Computed properties of TiNb2Ru5Al2 (P4/mmm)

TiNb2Ru5Al2 was modelled from TiTa2Ru5Al2 (P4/mmm; itself made from TaRu by substitution) by replacing Ta by Nb.

How was it computed?
r2SCAN: meta-GGA DFT, gave the structure
HSE06: hybrid DFT, relaxed for itself

Computing times, on virtual CPUs of a shared AMD EPYC server
Method | k-points | One run
r2SCAN | 10×10×2 | 48 s on 1 CPU
r2SCAN+SOC | 10×10×2 | 1.7 min on 4 CPUs
HSE06 | 10×10×2 | 32 s on 6 CPUs
One run is the wall time to compute the 10-atom cell from scratch, at fixed geometry with those k-points, plus any analysis of its bands, orbitals and charges, which differs between methods.

The resistivity is only the part that phonons cause in a perfect, ordered crystal, by the Boltzmann equation with harmonic phonons and no thermal expansion. In tests, half of 74 compounds measured 1.1 to 2 times r2SCAN's value, or 1.2 to 2.1 times PBEsol's, in part from their defects. A quarter measured more, carbides often several times as much, and a few about a third less than was computed. The mean over directions is the inverse of the mean conductivity, and is near a polycrystal's value. HSE06 tends to make a metal's bands too wide and its moments too large, so a GGA is often nearer to measurement.

Where are the atoms?
data_TiNb2Ru5Al2
_symmetry_space_group_name_H-M 'P4/mmm'
_symmetry_Int_Tables_number 123
_cell_length_a 3.09
_cell_length_b 3.09
_cell_length_c 15.255
_cell_angle_alpha 90
_cell_angle_beta 90
_cell_angle_gamma 90
loop_
_atom_site_label
_atom_site_fract_x
_atom_site_fract_y
_atom_site_fract_z
Al1 0.5 0.5 0.4096
Ti1 0.5 0.5 0
Ru1 0 0 0.3051
Ru2 0 0 0.0994
Ru3 0 0 0.5
Nb1 0.5 0.5 0.208

What is known of its stability?
At 0 K, r2SCAN finds no imaginary vibration in a supercell of 320 atoms.

What does the calculation predict?
Formation energy (eV/atom): r2SCAN gives −0.643, HSE06 gives −0.794
Volume per atom (Å³): r2SCAN gives 14.57, HSE06 gives 14.42
Resistivity from phonons at 300 K (mean over directions), in μΩ cm: r2SCAN gives 17.2

It has no band gap in r2SCAN, and the states at the Fermi level are mainly Ru d and Nb d. It has none in HSE06 either.